Relaxed structures: TiCo

In TiCo, one Ti atom in 16 was replaced by Li, Cr or Pd. All runs used one cell of 32 atoms, in which the atoms and the lattice relaxed.

Li substituting for Ti in TiCo (Pm-3m), 1 in 16, spin-polarized, relaxed in r2SCAN:
{"group": "Fm-3m", "cell": {"a": 11.912}, "sites": [["Co", "32f", 0.124, 0.124, 0.376], ["Co", "32f", 0.128, 0.128, 0.128], ["Li", "4a", 0, 0, 0], ["Ti", "4b", 0, 0, 0.5], ["Ti", "8c", 0.25, 0.25, 0.25], ["Ti", "24d", 0, 0.25, 0.25], ["Ti", "24e", 0, 0, 0.2438]]}

Li substituting for Ti in TiCo (Pm-3m), 1 in 16, spin-polarized, relaxed in PBEsol:
{"group": "Fm-3m", "cell": {"a": 11.721}, "sites": [["Co", "32f", 0.1236, 0.1236, 0.3764], ["Co", "32f", 0.1276, 0.1276, 0.1276], ["Li", "4a", 0, 0, 0], ["Ti", "4b", 0, 0, 0.5], ["Ti", "8c", 0.25, 0.25, 0.25], ["Ti", "24d", 0, 0.25, 0.25], ["Ti", "24e", 0, 0, 0.2436]]}

Li substituting for Ti in TiCo (Pm-3m), 1 in 16, spin-polarized, relaxed in r2SCAN+rVV10:
{"group": "Fm-3m", "cell": {"a": 11.871}, "sites": [["Co", "32f", 0.1241, 0.1241, 0.3759], ["Co", "32f", 0.1278, 0.1278, 0.1278], ["Li", "4a", 0, 0, 0], ["Ti", "4b", 0, 0, 0.5], ["Ti", "8c", 0.25, 0.25, 0.25], ["Ti", "24d", 0, 0.25, 0.25], ["Ti", "24e", 0, 0, 0.2439]]}

Cr substituting for Ti in TiCo (Pm-3m), 1 in 16, spin-polarized, relaxed in r2SCAN:
{"group": "Fm-3m", "cell": {"a": 11.925}, "sites": [["Co", "32f", 0.1247, 0.1247, 0.3753], ["Co", "32f", 0.1264, 0.1264, 0.1264], ["Cr", "4a", 0, 0, 0], ["Ti", "4b", 0, 0, 0.5], ["Ti", "8c", 0.25, 0.25, 0.25], ["Ti", "24d", 0, 0.25, 0.25], ["Ti", "24e", 0, 0, 0.2455]]}

Cr substituting for Ti in TiCo (Pm-3m), 1 in 16, spin-polarized, relaxed in PBEsol:
{"group": "Fm-3m", "cell": {"a": 11.74}, "sites": [["Co", "32f", 0.1246, 0.1246, 0.3754], ["Co", "32f", 0.126, 0.126, 0.126], ["Cr", "4a", 0, 0, 0], ["Ti", "4b", 0, 0, 0.5], ["Ti", "8c", 0.25, 0.25, 0.25], ["Ti", "24d", 0, 0.25, 0.25], ["Ti", "24e", 0, 0, 0.245]]}

Cr substituting for Ti in TiCo (Pm-3m), 1 in 16, spin-polarized, relaxed in r2SCAN+rVV10:
{"group": "Fm-3m", "cell": {"a": 11.887}, "sites": [["Co", "32f", 0.1247, 0.1247, 0.3753], ["Co", "32f", 0.1263, 0.1263, 0.1263], ["Cr", "4a", 0, 0, 0], ["Ti", "4b", 0, 0, 0.5], ["Ti", "8c", 0.25, 0.25, 0.25], ["Ti", "24d", 0, 0.25, 0.25], ["Ti", "24e", 0, 0, 0.2455]]}

Pd substituting for Ti in TiCo (Pm-3m), 1 in 16, spin-polarized, relaxed in r2SCAN:
{"group": "Fm-3m", "cell": {"a": 11.921}, "sites": [["Co", "32f", 0.124, 0.124, 0.376], ["Co", "32f", 0.1302, 0.1302, 0.1302], ["Pd", "4a", 0, 0, 0], ["Ti", "4b", 0, 0, 0.5], ["Ti", "8c", 0.25, 0.25, 0.25], ["Ti", "24d", 0, 0.25, 0.25], ["Ti", "24e", 0, 0, 0.2409]]}

Pd substituting for Ti in TiCo (Pm-3m), 1 in 16, spin-polarized, relaxed in PBEsol:
{"group": "Fm-3m", "cell": {"a": 11.729}, "sites": [["Co", "32f", 0.1226, 0.1226, 0.3774], ["Co", "32f", 0.1326, 0.1326, 0.1326], ["Pd", "4a", 0, 0, 0], ["Ti", "4b", 0, 0, 0.5], ["Ti", "8c", 0.25, 0.25, 0.25], ["Ti", "24d", 0, 0.25, 0.25], ["Ti", "24e", 0, 0, 0.2383]]}

Pd substituting for Ti in TiCo (Pm-3m), 1 in 16, spin-polarized, relaxed in r2SCAN+rVV10:
{"group": "Fm-3m", "cell": {"a": 11.883}, "sites": [["Co", "32f", 0.1239, 0.1239, 0.3761], ["Co", "32f", 0.1301, 0.1301, 0.1301], ["Pd", "4a", 0, 0, 0], ["Ti", "4b", 0, 0, 0.5], ["Ti", "8c", 0.25, 0.25, 0.25], ["Ti", "24d", 0, 0.25, 0.25], ["Ti", "24e", 0, 0, 0.2409]]}
